ZnSc2GeO6 (I4/m)

This crystal was modelled from ZnGa2GeO6 (I4/m; itself made from LaAlO3 by substitution) by replacing Ga by Sc.

PBEsol: plane-wave DFT (VASP), gave the structure
MACE-MPA-0: machine-learned potential, relaxed for itself
r2SCAN+rVV10: meta-GGA DFT (VASP), at the PBEsol geometry

Computing times, on virtual CPUs of a shared server
Method | k-points | One run
PBEsol (VASP) | 6×6×6 | 1.9 min on 1 CPU
r2SCAN+rVV10 (VASP) | 6×6×6 | 12 min on 2 CPUs
MACE-MPA-0 | n/a | under 1 s on 1 CPU
One run is the wall time to compute the 10-atom cell from scratch, at fixed geometry with those k-points, plus any analysis of its bands, orbitals and charges, which differs between methods.

A machine-learned potential finds that this structure, once disturbed, distorts and gains at least 278 meV per atom.

data_ZnSc2GeO6
_symmetry_space_group_name_H-M 'I4/m'
_symmetry_Int_Tables_number 87
_cell_length_a 5.327
_cell_length_b 5.327
_cell_length_c 7.305
_cell_angle_alpha 90
_cell_angle_beta 90
_cell_angle_gamma 90
loop_
_atom_site_label
_atom_site_fract_x
_atom_site_fract_y
_atom_site_fract_z
O1 0.1461 0.3247 0
O2 0 0 0.2447
Zn1 0 0 0.5
Sc1 0 0.5 0.25
Ge1 0 0 0

Sc has 4 O at 2.19 Å; Zn has 6 O at 1.86 to 2.10 Å; Ge has 6 O at 1.79 to 1.90 Å.

At 0 K, MACE-MPA-0 finds it unstable, with imaginary vibration at the zone centre (down to 319i cm⁻¹).

Property | PBEsol | MACE-MPA-0 | r2SCAN+rVV10
Band gap (eV) | 1.82 | n/a | 2.15
Formation energy (eV/atom) | −2.341 | −2.364 | n/a
Volume per atom (Å³) | 10.37 | 10.74 | n/a
Harmonic-mean electron mass (m_e) | 1.659 | n/a | 1.623
Harmonic-mean hole mass (m_e) | 0.96 | n/a | 0.97

In PBEsol the gap is direct; the valence edge is mainly O p and Zn d; the conduction edge is mainly Sc d.